Relaxed structures: In2Ga4SeS5

Shear strain was applied to In2Ga4SeS5 between [010] and [100]. The strain is the decrease of the right angle between them, in hundredths of a radian. Indices refer to the conventional cell of the ordered crystal (Cm). Only the atoms relaxed in the strained cells.

In2Ga4SeS5 (Cm), relaxed in rev-vdW-DF2 (VASP):
{"group": "Cm", "cell": {"a": 19.171, "b": 3.723, "c": 9.11, "beta": 117.67}, "sites": [["Ga", "2a", 0.0343, 0, 0.9161], ["Ga", "2a", 0.2077, 0.5, 0.2389], ["Ga", "2a", 0.3713, 0, 0.5687], ["Ga", "2a", 0.4638, 0.5, 0.0844], ["In", "2a", 0.1327, 0.5, 0.4166], ["In", "2a", 0.299, 0, 0.7524], ["S", "2a", 0.0105, 0.5, 0.7334], ["S", "2a", 0.1764, 0, 0.0561], ["S", "2a", 0.3275, 0.5, 0.9585], ["S", "2a", 0.3479, 0.5, 0.3876], ["S", "2a", 0.484, 0, 0.2577], ["Se", "2a", 0.145, 0, 0.6296]]}

In2Ga4SeS5 (Cm), +1.8% shear strain between [010] and [100], relaxed in r2SCAN+D3(BJ) (VASP):
12
Lattice="-3.6957 -0.0334 -0.0001 -0.0378 -4.2518 -8.0464 1.8 -5.2967 8.0099" pbc="T T T"
Ga -1.899 -4.903 -4.589
S -0.059 -4.585 -3.146
S -1.847 -1.394 -2.052
Ga -0.068 -6.622 -1.956
Ga -0.003 -1.039 -0.67
S -1.923 -6.474 -0.5
S -0.006 -3.099 0.339
Ga -1.93 -8.571 0.638
In -1.86 -2.797 1.983
S -0.09 -8.256 2.092
Se -1.878 -5.206 2.969
In -0.037 -4.546 4.671

In2Ga4SeS5 (Cm), +1.8% shear strain between [010] and [100], relaxed in rev-vdW-DF2 (VASP):
12
Lattice="-3.723 -0.0335 0 -0.0381 -4.2298 -8.0676 1.8133 -5.3386 8.0676" pbc="T T T"
Ga -1.909 -4.889 -4.588
S -0.057 -4.555 -3.127
S -1.861 -1.413 -2.079
Ga -0.07 -6.615 -1.927
Ga -0.004 -1.052 -0.681
S -1.939 -6.459 -0.452
S -0.006 -3.132 0.335
Ga -1.946 -8.59 0.677
In -1.874 -2.822 1.997
S -0.091 -8.256 2.151
Se -1.892 -5.255 2.988
In -0.037 -4.574 4.706

In2Ga4SeS5 (Cm), +3.6% shear strain between [010] and [100], relaxed in r2SCAN+D3(BJ) (VASP):
12
Lattice="-3.6957 -0.0669 -0.0003 -0.0756 -4.2518 -8.0464 1.7522 -5.28 8.0099" pbc="T T T"
Ga -1.948 -4.921 -4.589
S -0.117 -4.585 -3.147
S -1.845 -1.409 -2.053
Ga -0.138 -6.621 -1.954
Ga -0.007 -1.04 -0.671
S -2 -6.491 -0.498
S -0.012 -3.099 0.338
Ga -2.013 -8.589 0.637
In -1.871 -2.814 1.982
S -0.179 -8.258 2.092
Se -1.908 -5.221 2.97
In -0.074 -4.544 4.671

In2Ga4SeS5 (Cm), +3.6% shear strain between [010] and [100], relaxed in rev-vdW-DF2 (VASP):
12
Lattice="-3.723 -0.067 0 -0.0761 -4.2298 -8.0676 1.7651 -5.3218 8.0676" pbc="T T T"
Ga -1.96 -4.907 -4.588
S -0.116 -4.556 -3.126
S -1.859 -1.428 -2.08
Ga -0.139 -6.615 -1.926
Ga -0.007 -1.051 -0.682
S -2.015 -6.476 -0.45
S -0.012 -3.131 0.333
Ga -2.029 -8.607 0.677
In -1.885 -2.839 1.996
S -0.181 -8.259 2.151
Se -1.924 -5.27 2.988
In -0.076 -4.572 4.707

In2Ga4SeS5 (Cm), +5.4% shear strain between [010] and [100], relaxed in r2SCAN+D3(BJ) (VASP):
12
Lattice="-3.6957 -0.1003 -0.0004 -0.1133 -4.2518 -8.0464 1.7043 -5.2633 8.01" pbc="T T T"
Ga -1.996 -4.941 -4.588
S -0.173 -4.588 -3.146
S -1.847 -1.424 -2.055
Ga -0.205 -6.622 -1.95
Ga -0.015 -1.036 -0.674
S -2.074 -6.51 -0.494
S -0.02 -3.096 0.334
Ga -2.094 -8.607 0.641
In -1.885 -2.831 1.978
S -0.268 -8.261 2.095
Se -1.939 -5.236 2.969
In -0.112 -4.541 4.67

In2Ga4SeS5 (Cm), +5.4% shear strain between [010] and [100], relaxed in rev-vdW-DF2 (VASP):
12
Lattice="-3.723 -0.1005 0 -0.1142 -4.2298 -8.0676 1.7169 -5.305 8.0676" pbc="T T T"
Ga -2.008 -4.926 -4.587
S -0.173 -4.558 -3.126
S -1.86 -1.443 -2.081
Ga -0.207 -6.616 -1.924
Ga -0.012 -1.05 -0.683
S -2.091 -6.494 -0.448
S -0.019 -3.129 0.331
Ga -2.111 -8.625 0.678
In -1.899 -2.855 1.994
S -0.271 -8.262 2.151
Se -1.956 -5.285 2.988
In -0.115 -4.571 4.706
